Relaxed structures: Sn2GeZnSe4

In Sn2GeZnSe4, every Zn atom was replaced by Mg, Cu or Cd. Each began in the structure of Sn2GeZnSe4, and the atoms and the lattice relaxed within its symmetry.

Sn2GeMgSe4 (Pm), relaxed in rVV10:
{"group": "Pm", "cell": {"a": 4.376, "b": 4.136, "c": 11.867, "beta": 96.5}, "sites": [["Ge", "1a", 0.2598, 0, 0.8], ["Mg", "1b", 0.6526, 0.5, 0.5645], ["Se", "1a", 0.0587, 0, 0.0801], ["Se", "1a", 0.2643, 0, 0.5838], ["Se", "1b", 0.6516, 0.5, 0.3404], ["Se", "1b", 0.8721, 0.5, 0.7901], ["Sn", "1a", 0.1027, 0, 0.3215], ["Sn", "1b", 0.638, 0.5, 0.0195]]}

Sn2GeCuSe4 (Pm), relaxed in rVV10:
{"group": "Pm", "cell": {"a": 4.592, "b": 4.066, "c": 11.269, "beta": 97.6}, "sites": [["Cu", "1b", 0.6104, 0.5, 0.568], ["Ge", "1a", 0.2575, 0, 0.8027], ["Se", "1a", 0.0545, 0, 0.0796], ["Se", "1a", 0.3323, 0, 0.5846], ["Se", "1b", 0.6488, 0.5, 0.3502], ["Se", "1b", 0.8919, 0.5, 0.7738], ["Sn", "1a", 0.0561, 0, 0.3335], ["Sn", "1b", 0.6484, 0.5, 0.0077]]}

Sn2GeCdSe4 (Pm), relaxed in rVV10:
{"group": "Pm", "cell": {"a": 4.41, "b": 4.163, "c": 11.874, "beta": 96.62}, "sites": [["Cd", "1b", 0.6493, 0.5, 0.5606], ["Ge", "1a", 0.2653, 0, 0.8024], ["Se", "1a", 0.0684, 0, 0.0817], ["Se", "1a", 0.2368, 0, 0.5859], ["Se", "1b", 0.6473, 0.5, 0.329], ["Se", "1b", 0.8829, 0.5, 0.7964], ["Sn", "1a", 0.1009, 0, 0.3201], ["Sn", "1b", 0.6492, 0.5, 0.0239]]}

Sn2GeCdSe4 (Pm), held on the lattice of Sn2GeZnSe4, relaxed in r2SCAN+rVV10:
{"group": "Pm", "cell": {"a": 4.798, "b": 3.967, "c": 11.066, "beta": 93.32}, "sites": [["Cd", "1b", 0.6447, 0.5, 0.5685], ["Ge", "1a", 0.2423, 0, 0.8112], ["Se", "1a", 0.2771, 0, 0.5883], ["Se", "1a", 0.9767, 0, 0.071], ["Se", "1b", 0.7346, 0.5, 0.3381], ["Se", "1b", 0.8957, 0.5, 0.7933], ["Sn", "1a", 0.1194, 0, 0.3189], ["Sn", "1b", 0.6094, 0.5, 0.0107]]}

Sn2GeCdSe4 (Pm), held on the lattice of Sn2GeZnSe4, relaxed in rVV10:
{"group": "Pm", "cell": {"a": 4.669, "b": 4.088, "c": 11.529, "beta": 95.8}, "sites": [["Cd", "1b", 0.6385, 0.5, 0.5631], ["Ge", "1a", 0.2589, 0, 0.8072], ["Se", "1a", 0.047, 0, 0.0761], ["Se", "1a", 0.2554, 0, 0.5867], ["Se", "1b", 0.6685, 0.5, 0.3286], ["Se", "1b", 0.8939, 0.5, 0.7942], ["Sn", "1a", 0.09, 0, 0.3214], ["Sn", "1b", 0.6478, 0.5, 0.0226]]}
